Relaxed structures: Li3AgGe2O6

In Li3AgGe2O6, every Ge atom was replaced by Si, Sn or Pb. Each began in the structure of Li3AgGe2O6, and the atoms and the lattice relaxed within its symmetry.

Li3AgGe2O6 (P21), relaxed in r2SCAN:
{"group": "P2_1", "cell": {"a": 6.405, "b": 4.459, "c": 9.999, "beta": 90.86}, "sites": [["Ag", "2a", 0.3829, 0.0081, 0.7797], ["Ge", "2a", 0.1276, 0.5242, 0.93], ["Ge", "2a", 0.3678, 0.9734, 0.4271], ["Li", "2a", 0.1166, 0.4374, 0.5888], ["Li", "2a", 0.1242, 0.5144, 0.2661], ["Li", "2a", 0.376, 0.0601, 0.0904], ["O", "2a", 0.0895, 0.2782, 0.0698], ["O", "2a", 0.1039, 0.3295, 0.7814], ["O", "2a", 0.152, 0.752, 0.4538], ["O", "2a", 0.3546, 0.7077, 0.9764], ["O", "2a", 0.3615, 0.1694, 0.2783], ["O", "2a", 0.3992, 0.2455, 0.5594]]}

Li3AgSi2O6 (P21), relaxed in PBEsol:
{"group": "P2_1", "cell": {"a": 6.29, "b": 4.323, "c": 9.671, "beta": 91.11}, "sites": [["Ag", "2a", 0.3659, 0.9854, 0.7757], ["Li", "2a", 0.1161, 0.4618, 0.5894], ["Li", "2a", 0.1371, 0.5316, 0.266], ["Li", "2a", 0.3822, 0.0418, 0.0874], ["O", "2a", 0.0786, 0.245, 0.0626], ["O", "2a", 0.1061, 0.3232, 0.787], ["O", "2a", 0.1645, 0.8023, 0.4571], ["O", "2a", 0.3421, 0.6614, 0.9837], ["O", "2a", 0.3708, 0.1723, 0.2807], ["O", "2a", 0.4086, 0.2769, 0.5506], ["Si", "2a", 0.124, 0.4969, 0.9352], ["Si", "2a", 0.3751, 0.0015, 0.4297]]}

Li3AgSi2O6 (P21), relaxed in HSE06:
{"group": "P2_1", "cell": {"a": 6.298, "b": 4.337, "c": 9.703, "beta": 91.64}, "sites": [["Ag", "2a", 0.3705, 0.9911, 0.7774], ["Li", "2a", 0.1145, 0.4574, 0.5895], ["Li", "2a", 0.133, 0.5377, 0.2719], ["Li", "2a", 0.3807, 0.0414, 0.089], ["O", "2a", 0.0796, 0.2477, 0.0591], ["O", "2a", 0.1007, 0.333, 0.7866], ["O", "2a", 0.1656, 0.7988, 0.4612], ["O", "2a", 0.3395, 0.6653, 0.9783], ["O", "2a", 0.3653, 0.1629, 0.2837], ["O", "2a", 0.4127, 0.268, 0.5511], ["Si", "2a", 0.1206, 0.5006, 0.9342], ["Si", "2a", 0.3739, 0.996, 0.4311]]}

Li3AgSn2O6 (P21), relaxed in PBEsol:
{"group": "P2_1", "cell": {"a": 6.733, "b": 4.485, "c": 10.715, "beta": 91.64}, "sites": [["Ag", "2a", 0.3779, 0.9984, 0.233], ["Li", "2a", 0.1142, 0.5885, 0.4161], ["Li", "2a", 0.119, 0.4933, 0.7443], ["Li", "2a", 0.3755, 0.9052, 0.9134], ["O", "2a", 0.0998, 0.706, 0.9222], ["O", "2a", 0.1176, 0.7007, 0.2285], ["O", "2a", 0.1341, 0.3019, 0.5666], ["O", "2a", 0.3696, 0.8004, 0.7359], ["O", "2a", 0.3719, 0.2368, 0.0268], ["O", "2a", 0.3795, 0.7608, 0.4426], ["Sn", "2a", 0.1444, 0.4617, 0.078], ["Sn", "2a", 0.3643, 0.0464, 0.586]]}

Li3AgSn2O6 (P21), relaxed in HSE06:
{"group": "P2_1", "cell": {"a": 6.667, "b": 4.659, "c": 10.548, "beta": 90.45}, "sites": [["Ag", "2a", 0.3868, 0.9871, 0.2257], ["Li", "2a", 0.1158, 0.4939, 0.7376], ["Li", "2a", 0.1167, 0.5986, 0.414], ["Li", "2a", 0.3739, 0.9067, 0.9115], ["O", "2a", 0.0984, 0.6975, 0.9242], ["O", "2a", 0.1099, 0.6852, 0.2271], ["O", "2a", 0.1353, 0.3045, 0.5578], ["O", "2a", 0.3603, 0.8151, 0.7311], ["O", "2a", 0.37, 0.234, 0.0295], ["O", "2a", 0.3883, 0.7738, 0.4378], ["Sn", "2a", 0.1392, 0.4553, 0.0772], ["Sn", "2a", 0.3586, 0.0482, 0.5809]]}

Li3AgSi2O6 (P21), held on the lattice of Li3AgGe2O6, relaxed in r2SCAN:
{"group": "P2_1", "cell": {"a": 6.406, "b": 4.459, "c": 9.999, "beta": 90.86}, "sites": [["Ag", "2a", 0.366, 0.9831, 0.7758], ["Li", "2a", 0.1209, 0.4668, 0.5844], ["Li", "2a", 0.1244, 0.6244, 0.2693], ["Li", "2a", 0.3904, 0.0331, 0.0851], ["O", "2a", 0.0781, 0.2336, 0.0537], ["O", "2a", 0.1143, 0.3431, 0.7909], ["O", "2a", 0.1699, 0.8028, 0.4501], ["O", "2a", 0.3351, 0.659, 0.9845], ["O", "2a", 0.403, 0.1151, 0.2783], ["O", "2a", 0.4092, 0.2593, 0.5396], ["Si", "2a", 0.1225, 0.4964, 0.9383], ["Si", "2a", 0.385, 0.9834, 0.4272]]}

Li3AgSi2O6 (P21), held on the lattice of Li3AgGe2O6, relaxed in PBEsol:
{"group": "P2_1", "cell": {"a": 6.427, "b": 4.433, "c": 10.029, "beta": 90.43}, "sites": [["Ag", "2a", 0.3541, 0.9742, 0.7731], ["Li", "2a", 0.1187, 0.4747, 0.5885], ["Li", "2a", 0.1384, 0.5898, 0.2758], ["Li", "2a", 0.3884, 0.0286, 0.0843], ["O", "2a", 0.0816, 0.209, 0.0538], ["O", "2a", 0.1075, 0.3154, 0.7893], ["O", "2a", 0.1704, 0.8254, 0.4506], ["O", "2a", 0.3343, 0.6401, 0.9806], ["O", "2a", 0.3932, 0.1656, 0.2811], ["O", "2a", 0.4083, 0.2894, 0.5433], ["Si", "2a", 0.1215, 0.4739, 0.9369], ["Si", "2a", 0.3836, 0.0139, 0.4285]]}
